Crystal record: Dy4CoCd (F-43m)

The starting structure is Materials Project mp-571376.

Method
VASP relaxed the atoms and the lattice in PBE, with PBE PAW potentials (Co, Cd, Dy_3), a 520 eV cutoff, Gaussian smearing of 0.1 eV and 4×4×4 k-points along the computed cell's own vectors. The spins are collinear and spin–orbit coupling is left out, so no moment has an orbital part. An atom's moment is the part within a sphere round it, so the atoms' moments needn't add up to the cell's.

Computing times, on virtual CPUs of a shared server
Method | k-points | Work | Runs | Total CPU time
PBE (VASP) | 4×4×4 | 1 cell of 24 atoms, relaxed | 4 | 5.2 h
A total includes any relaxation, mostly from another method's geometry, and further runs for band edges, spin states, other properties or references, whose cells and meshes can differ.

The 4f electrons of Dy are frozen in the core, as in Dy³⁺, so no computed moment includes theirs. By Hund's rules the free ion has 10 μB, from spin and orbit together, and a crystal's field can lower that. The PBE formation energy is against the pure elements, each relaxed by the same method, and has no fitted corrections. In a test on known compounds, such values lay typically 0.05 eV per atom from measured enthalpies, and over 0.18 in one case of ten. It doesn't show whether the crystal is stable against other compounds.

Results
Net spin moment of the 24-atom cell, without the 4f electrons of Dy: PBE gives 0.00 μB
Formation energy: PBE gives −0.255 eV/atom
Volume: PBE gives 25.15 Å³ per atom

In PBE the state given has no atom with a moment of 0.1 μB or more, and no gap or one of under 0.1 eV. Its spins started with sizes of 2.5 μB on Co. The crystal was first relaxed from a start with parallel spins, and two other patterns of signs were then tried at that geometry. Both ended with much the same moments as the first. An order that wasn't tried may lie lower. The relaxation kept the symmetry of the atoms and their starting spins. Any distortions of under 0.02 Å were then averaged out.

Structure
The crystal is cubic (F-43m). Its 24-atom cell in fractional coordinates:
a, b, c = 9.486, 9.486, 9.486 Å; α, β, γ = 60°, 60°, 60°
Co 0.1409 0.1409 0.1409
Co 0.5773 0.1409 0.1409
Co 0.1409 0.1409 0.5773
Co 0.1409 0.5773 0.1409
Cd 0.2584 0.5805 0.5805
Cd 0.5805 0.2584 0.5805
Cd 0.5805 0.5805 0.5805
Cd 0.5805 0.5805 0.2584
Dy 0.9613 0.3462 0.3462
Dy 0.1884 0.1884 0.8116
Dy 0.1884 0.8116 0.8116
Dy 0.9383 0.5617 0.5617
Dy 0.3462 0.3462 0.9613
Dy 0.3462 0.3462 0.3462
Dy 0.5617 0.9383 0.5617
Dy 0.8116 0.8116 0.1884
Dy 0.5617 0.9383 0.9383
Dy 0.5617 0.5617 0.9383
Dy 0.8116 0.1884 0.8116
Dy 0.9383 0.5617 0.9383
Dy 0.9383 0.9383 0.5617
Dy 0.8116 0.1884 0.1884
Dy 0.3462 0.9613 0.3462
Dy 0.1884 0.8116 0.1884

Spin moments in μB, without the 4f electrons of Dy, in the same order of atoms:
PBE: 0.00 0.00 0.00 0.00 0.00 0.00 0.00 0.00 0.00 0.00 0.00 0.00 0.00 0.00 0.00 0.00 0.00 0.00 0.00 0.00 0.00 0.00 0.00 0.00